Relaxed structures: Ga2PSb

The outermost plane of Sb on both faces of a (11-20) film of Ga2PSb was replaced by As or Bi. The film has 16 atoms in its cell. They relaxed, at the in-plane lattice that an earlier step gave it.

A (11-20) film of Ga2PSb, about 8 Å thick ({110} on the underlying cubic axes), relaxed in LDA (VASP):
16
Lattice="7.0442 0 0 -2.3282 6.6166 0 0 0 19.0746" pbc="T T F"
Sb 1.19 4.076 5.963
P 5.887 0.852 6.55
Ga 1.507 6.465 6.924
Ga -1.003 3.13 7.083
Ga 2.355 3.487 8.261
Ga 6.801 0.013 8.546
P 4.577 4.221 8.547
Sb 2.235 0.915 8.632
Sb 1.07 4.223 10.443
P 5.742 0.912 10.528
Ga 5.637 3.321 10.528
Ga 3.519 0.179 10.813
Ga -2.167 6.439 11.991
Ga 2.671 3.157 12.151
P 4.723 4.16 12.525
Sb 2.354 0.767 13.112

A (11-20) film of Ga2PSb, about 8 Å thick ({110} on the underlying cubic axes), relaxed in PBE (SIESTA):
16
Lattice="7.0442 0 0 -2.3282 6.6166 0 0 0 19.0746" pbc="T T F"
Sb 1.195 4.08 5.726
P 5.928 0.823 6.371
Ga 1.488 6.479 6.794
Ga -1.005 3.139 6.936
Ga 2.326 3.499 8.127
Ga 6.777 0.028 8.479
P 4.588 4.206 8.521
Sb 2.252 0.904 8.647
Sb 1.088 4.213 10.428
P 5.752 0.898 10.553
Ga 5.613 3.336 10.596
Ga 3.49 0.191 10.947
Ga -2.169 6.448 12.139
Ga 2.653 3.17 12.281
P 4.764 4.131 12.704
Sb 2.359 0.772 13.349

A (11-20) film of Ga2PSb, about 8 Å thick ({110} on the underlying cubic axes), with As for the outermost Sb, relaxed in LDA (VASP):
16
Lattice="7.0442 0 0 -2.3282 6.6166 0 0 0 20.15" pbc="T T F"
As 1.17 4.107 6.755
P 5.882 0.848 7.099
Ga 1.501 6.403 7.486
Ga -0.932 3.151 7.651
Ga 2.339 3.494 8.813
Ga 6.793 0.013 9.097
Sb 2.225 0.918 9.141
P 4.573 4.225 9.065
Sb 1.061 4.226 11.009
P 5.737 0.916 11.085
Ga 5.629 3.321 11.053
Ga 3.503 0.185 11.337
Ga -2.096 6.459 12.499
Ga 2.665 3.094 12.664
P 4.718 4.156 13.051
As 2.334 0.799 13.395

A (11-20) film of Ga2PSb, about 8 Å thick ({110} on the underlying cubic axes), with As for the outermost Sb, relaxed in PBE (SIESTA):
16
Lattice="7.0442 0 0 -2.3282 6.6166 0 0 0 20.15" pbc="T T F"
As 1.181 4.098 6.525
P 5.918 0.825 6.904
Ga 1.484 6.418 7.343
Ga -0.944 3.158 7.5
Ga 2.314 3.504 8.692
Ga 6.768 0.035 9.017
P 4.584 4.215 9.047
Sb 2.245 0.904 9.151
Sb 1.081 4.213 10.999
P 5.748 0.907 11.103
Ga 5.603 3.344 11.133
Ga 3.478 0.196 11.458
Ga -2.109 6.467 12.65
Ga 2.648 3.11 12.807
P 4.754 4.133 13.246
As 2.345 0.79 13.625

A (11-20) film of Ga2PSb, about 8 Å thick ({110} on the underlying cubic axes), with Bi for the outermost Sb, relaxed in LDA (VASP):
16
Lattice="7.0442 0 0 -2.3282 6.6166 0 0 0 20.15" pbc="T T F"
Bi 1.201 4.059 6.388
P 5.889 0.855 7.091
Ga 1.509 6.476 7.457
Ga -1.024 3.132 7.608
Ga 2.356 3.488 8.79
Ga 6.804 0.013 9.085
P 4.578 4.221 9.091
Sb 2.237 0.914 9.18
Sb 1.073 4.223 10.97
P 5.742 0.912 11.059
Ga 5.64 3.321 11.065
Ga 3.52 0.18 11.36
Ga -2.188 6.44 12.542
Ga 2.673 3.167 12.693
P 4.725 4.164 13.059
Bi 2.365 0.751 13.762

A (11-20) film of Ga2PSb, about 8 Å thick ({110} on the underlying cubic axes), with Bi for the outermost Sb, relaxed in PBE (SIESTA):
16
Lattice="7.0442 0 0 -2.3282 6.6166 0 0 0 20.15" pbc="T T F"
Bi 1.2 4.066 6.139
P 5.932 0.824 6.914
Ga 1.489 6.489 7.329
Ga -1.029 3.14 7.462
Ga 2.329 3.5 8.65
Ga 6.783 0.027 9.018
P 4.589 4.206 9.065
Sb 2.257 0.906 9.198
Sb 1.093 4.214 10.952
P 5.753 0.897 11.085
Ga 5.619 3.335 11.132
Ga 3.493 0.192 11.5
Ga -2.193 6.449 12.688
Ga 2.653 3.181 12.821
P 4.768 4.132 13.235
Bi 2.364 0.758 14.011
